Computed properties of InGaSSe (P-6m2)

The starting structure is that of GaSe (P6_3/mmc), with half of the Ga replaced by In and half of the Se replaced by S in one ordered arrangement.

Method
The geometry is from PBE+D3(BJ) (GPAW, 550 eV cutoff) under symmetry constraints. Single-point runs followed with G0W0@PBE (VASP).

Computing times, on virtual CPUs of a shared server
Method | k-points | One run
PBE+D3(BJ) (GPAW) | 7×7×2 | 74 s on 2 CPUs
r2SCAN+rVV10 (VASP) | 7×7×2 | not given
r2SCAN0 (VASP) | 4×4×1 | not given
G0W0@PBE (VASP) | 3×3×1 | not given
One run is the wall time to compute the 8-atom cell from scratch, at fixed geometry with those k-points, plus any analysis of its bands, orbitals and charges, which differs between methods.

The G0W0@PBE gap is rough, as its k-mesh is coarse. The formation energy's elemental references include the S8 molecule.

Properties
Band gap (eV): PBE+D3(BJ) gives 0.63, G0W0@PBE gives 1.37
Formation energy (eV/atom): PBE+D3(BJ) gives −0.560
Volume per atom (Å³): PBE+D3(BJ) gives 25.31
Bulk modulus (GPa): PBE+D3(BJ) gives 31

In PBE+D3(BJ) the gap is nearly direct; the valence edge is mainly S p and Se p; the conduction edge is mainly Ga s and S s. The hybrid r2SCAN0 in the program VASP disagrees on the band gap, giving 2.43 eV.

Stability
At 0 K, PBE+D3(BJ) finds no imaginary vibration at the zone centre.

Structure
The crystal is hexagonal (P-6m2). Its primitive cell in JSON:
{"lattice_angstrom": [[3.8077, 0.0, 0.0], [-1.9039, 3.2976, 0.0], [0.0, 0.0, 16.1264]], "species": ["S", "S", "Ga", "Ga", "Se", "Se", "In", "In"], "fractional": [[0.0, 0.0, 0.3619], [0.0, 0.0, 0.6381], [0.3333, 0.6667, 0.4237], [0.3333, 0.6667, 0.5763], [0.3333, 0.6667, 0.827], [0.3333, 0.6667, 0.173], [0.0, 0.0, 0.9141], [0.0, 0.0, 0.0859]]}